Relaxed structures: CsTeSeO6

In CsTeSeO6, every Cs atom was replaced by K or Rb. Each began in the structure of CsTeSeO6, and the atoms and the lattice relaxed within its symmetry.

KTeSeO6 (Imma), relaxed in PBE (GPAW):
{"group": "Imma", "cell": {"a": 7.061, "b": 7.245, "c": 10.131}, "sites": [["K", "4e", 0, 0.25, 0.3842], ["O", "4e", 0, 0.25, 0.077], ["O", "4e", 0, 0.25, 0.685], ["O", "16j", 0.2035, 0.0542, 0.8765], ["Se", "4d", 0.25, 0.25, 0.75], ["Te", "4a", 0, 0, 0]]}

RbTeSeO6 (Imma), held on the lattice of CsTeSeO6, relaxed in PBE (GPAW):
{"group": "Imma", "cell": {"a": 7.138, "b": 7.315, "c": 10.22}, "sites": [["O", "4e", 0, 0.25, 0.0751], ["O", "4e", 0, 0.25, 0.6857], ["O", "16j", 0.2012, 0.0555, 0.8764], ["Rb", "4e", 0, 0.25, 0.3814], ["Se", "4d", 0.25, 0.25, 0.75], ["Te", "4a", 0, 0, 0]]}
